Relaxed structures: TaSi2

The amount of Sb in TaSi2 was varied, by putting it in place of one Ta atom in cells of 27 and 18 atoms. In each cell the atoms and the lattice relaxed.

TaSi2 (P6422), relaxed in SG4 (VASP):
{"group": "P6_422", "cell": {"a": 4.76, "c": 6.553}, "sites": [["Si", "6i", 0.1592, 0.3183, 0], ["Ta", "3c", 0, 0.5, "1/3"]]}

Sb substituting for Ta in TaSi2 (P6422), 11.1% Sb, relaxed in r2SCAN (VASP):
27
Lattice="2.3533 -4.2003 -6.6651 -4.8061 0 -6.7008 2.3533 4.2003 -6.6651" pbc="T T T"
Si -1.29 0.751 -15.688
Ta -1.325 -2.042 -15.551
Si 1.046 -0.63 -15.595
Si 0.11 -1.462 -13.414
Ta 2.292 0.013 -13.351
Si -0.047 1.413 -13.303
Si 1.091 0.736 -11.155
Si -1.292 -3.513 -11.126
Ta 1.155 -2.098 -11.134
Si 3.58 -0.644 -11.116
Ta -1.274 2.133 -11.094
Si -1.163 -0.63 -11.001
Si 1.064 -0.63 -9.03
Si 1.193 -3.513 -8.905
Ta -1.255 -2.098 -8.897
Si -3.68 -0.644 -8.915
Si -1.191 0.736 -8.876
Ta 1.175 2.133 -8.937
Si 2.353 -3.115 -6.665
Sb 2.353 -0.383 -6.665
Ta -2.392 0.013 -6.68
Si -0.052 1.413 -6.728
Si 2.353 2.844 -6.665
Si -0.21 -1.462 -6.617
Ta 1.225 -2.042 -4.48
Si -1.146 -0.63 -4.436
Si 1.191 0.751 -4.343

Sb substituting for Ta in TaSi2 (P6422), 11.1% Sb, relaxed in PBEsol (VASP):
27
Lattice="2.3448 -4.1786 -6.6554 -4.7991 0 -6.6947 2.3448 4.1786 -6.6554" pbc="T T T"
Si -1.289 0.748 -15.669
Si 1.046 -0.634 -15.573
Ta -1.328 -2.031 -15.529
Si 0.087 -1.448 -13.385
Ta 2.286 0.005 -13.333
Si -0.051 1.391 -13.29
Si -1.29 -3.486 -11.115
Ta 1.149 -2.087 -11.123
Si 3.561 -0.648 -11.1
Si 1.099 0.732 -11.135
Ta -1.271 2.121 -11.086
Si -1.161 -0.637 -10.998
Si 1.052 -0.637 -9.008
Si 1.18 -3.486 -8.89
Ta -1.259 -2.087 -8.883
Si -3.67 -0.648 -8.906
Si -1.209 0.732 -8.871
Ta 1.162 2.121 -8.919
Si 2.345 -3.083 -6.655
Sb 2.345 -0.331 -6.655
Ta -2.395 0.005 -6.673
Si -0.059 1.391 -6.716
Si 2.345 2.824 -6.655
Si -0.196 -1.448 -6.621
Ta 1.218 -2.031 -4.476
Si -1.156 -0.634 -4.433
Si 1.179 0.748 -4.337

Sb substituting for Ta in TaSi2 (P6422), 11.1% Sb, relaxed in SG4 (VASP):
27
Lattice="2.3414 -4.1705 -6.6502 -4.7951 0 -6.6904 2.3414 4.1705 -6.6502" pbc="T T T"
Si -1.287 0.743 -15.653
Si 1.044 -0.634 -15.56
Ta -1.327 -2.028 -15.519
Si 0.078 -1.44 -13.372
Ta 2.284 0.004 -13.323
Si -0.051 1.38 -13.28
Si -1.291 -3.479 -11.107
Ta 1.147 -2.083 -11.114
Si 3.557 -0.646 -11.091
Si 1.098 0.728 -11.125
Ta -1.27 2.116 -11.08
Si -1.161 -0.636 -10.996
Si 1.049 -0.636 -8.995
Si 1.179 -3.479 -8.883
Ta -1.259 -2.083 -8.877
Si -3.669 -0.646 -8.9
Si -1.21 0.728 -8.866
Ta 1.158 2.116 -8.911
Si 2.341 -3.068 -6.65
Sb 2.341 -0.312 -6.65
Ta -2.396 0.004 -6.668
Si -0.061 1.38 -6.711
Si 2.341 2.82 -6.65
Si -0.19 -1.44 -6.619
Ta 1.214 -2.028 -4.472
Si -1.156 -0.634 -4.431
Si 1.175 0.743 -4.338

Sb substituting for Ta in TaSi2 (P6422), 16.7% Sb, relaxed in r2SCAN (VASP):
18
Lattice="4.8362 -0.0071 0 -2.4243 4.179 0 0 0 13.5633" pbc="T T T"
Si 0.009 1.289 0.27
Si 2.368 2.895 0.27
Si 1.263 0.661 2.397
Si 1.114 3.522 2.397
Ta 3.606 2.088 2.487
Si 3.676 0.657 4.622
Ta 1.188 2.092 4.615
Si -1.299 3.527 4.622
Ta 2.4 0.002 6.823
Si -0.021 1.314 6.788
Si 2.398 2.87 6.788
Ta 3.606 2.088 8.946
Si 1.15 0.718 8.998
Si 1.226 3.466 8.998
Si 3.776 0.716 11.073
Si -1.4 3.467 11.073
Ta 1.188 2.092 11.314
Sb 2.4 0.002 13.102

Sb substituting for Ta in TaSi2 (P6422), 16.7% Sb, relaxed in PBEsol (VASP):
18
Lattice="4.8104 -0.0008 0 -2.4059 4.1653 0 0 0 13.4867" pbc="T T T"
Si -0.006 1.306 0.202
Si 2.375 2.87 0.202
Si 1.233 0.669 2.372
Ta 3.59 2.088 2.431
Si 1.136 3.508 2.372
Si 3.645 0.668 4.583
Ta 1.185 2.088 4.58
Si -1.276 3.508 4.583
Ta 2.388 0.005 6.782
Si -0.021 1.32 6.752
Si 2.39 2.856 6.752
Ta 3.59 2.088 8.914
Si 1.149 0.715 8.958
Si 1.22 3.461 8.958
Si 3.729 0.717 11.046
Si -1.36 3.459 11.046
Ta 1.185 2.088 11.262
Sb 2.388 0.005 13.138

Sb substituting for Ta in TaSi2 (P6422), 16.7% Sb, relaxed in SG4 (VASP):
18
Lattice="4.7998 0.0001 0 -2.3998 4.1613 0 0 0 13.4507" pbc="T T T"
Si -0.008 1.307 0.174
Si 2.373 2.866 0.174
Si 1.22 0.669 2.36
Ta 3.582 2.087 2.405
Si 1.145 3.504 2.36
Si 3.636 0.67 4.564
Ta 1.182 2.087 4.563
Si -1.272 3.503 4.564
Si -0.02 1.319 6.735
Si 2.385 2.854 6.735
Ta 2.382 0.006 6.762
Si 1.144 0.711 8.938
Ta 3.582 2.087 8.898
Si 1.22 3.462 8.938
Si 3.708 0.713 11.034
Si -1.343 3.461 11.034
Ta 1.182 2.087 11.232
Sb 2.382 0.006 13.155
